Hexagonal HfAg2 from first principles

HfAg2 was modelled from HfCu2 (P6/mmm) by replacing Cu by Ag.

Method
r2SCAN: meta-GGA DFT (our DFT code), gave the structure
PBEsol: plane-wave DFT (our DFT code), relaxed for itself

Computing times, on virtual CPUs of a shared AMD EPYC server
Method | k-points | One run
r2SCAN (our DFT code) | 10×10×13 | 27 s on 1 CPU
PBEsol (our DFT code) | 10×10×13 | 25 s on 1 CPU
TM (VASP) | 10×10×13 | not given
rSCAN (GPAW) | 10×10×13 | not given
HSE06 (our DFT code) | 8×8×11 | 36 s on 4 CPUs
RPA@r2SCAN (VASP) | n/a | not given
One run is the wall time to compute the 3-atom cell from scratch, at fixed geometry with those k-points, plus any analysis of its bands, orbitals and charges, which differs between methods. The RPA's time for a cell covers about twenty starts of its program, on the primitive cell and several k-meshes, which count as one run.

The plasma energy is the unscreened one, from the bands' slopes on the Fermi surface, which was sampled on a fine grid of its own, and not on the k-mesh. It is not the plasmon's energy, which is shifted by transitions between bands. Among metals that have been measured, Drude fits to optical data mostly come within 10% of such values for simple and noble metals. They are up to about 40% lower for transition metals and their compounds, and lower still for strongly correlated ones. The mean over directions is a root mean square. Spin-orbit coupling can matter with Hf: in tests on metals with 5d elements, it lowered the plasma energy by 5% typically and 17% at most. The resistivity is only the part that phonons cause in a perfect, ordered crystal, by the Boltzmann equation with harmonic phonons and no thermal expansion. ABINIT's is scaled to our DFT code's PBEsol plasma energy. In tests, half of 74 compounds measured 1.1 to 2 times r2SCAN's value, or 1.2 to 2.1 times PBEsol's, in part from their defects. A quarter measured more, carbides often several times as much, and a few about a third less than was computed. Spin-orbit coupling is left out, and can matter with Hf: in tests with Ta, W, Re, Ir and Pt, leaving it out put the resistivity 4 to 36% low. The mean over directions is the inverse of the mean conductivity, and is near a polycrystal's value.

Structure
{"space_group": "P6/mmm (No. 191)", "abc_angstrom": [4.728, 4.728, 2.839], "angles": [90, 90, 120], "sites": [["Ag", "2d", 0.3333, 0.6667, 0.5], ["Hf", "1a", 0, 0, 0]]}

Properties
Property | Method and value
Formation energy (eV/atom) | r2SCAN gives 0.031, PBEsol gives −0.051
Volume per atom (Å³) | r2SCAN gives 18.32, PBEsol gives 17.81
Resistivity from phonons at 300 K (mean over directions), in μΩ cm | r2SCAN gives 20.2, PBEsol gives 19.9
Drude plasma energy (mean over directions), in eV | r2SCAN gives 5.37, PBEsol gives 5.26

It has no band gap in r2SCAN, and the states at the Fermi level are mainly Hf d. It has none in HSE06 either.

Stability
At 0 K, r2SCAN finds no imaginary vibration in a supercell of 135 atoms. In r2SCAN it is unstable against its elements. The RPA's numerical error is about 5 meV per atom in a crystal with a clear gap and 15 in one without, or at times three times that, so it doesn't resolve smaller differences. In RPA@r2SCAN (VASP), at the r2SCAN geometry, this crystal's formation energy from the elements is 0.076 eV/atom.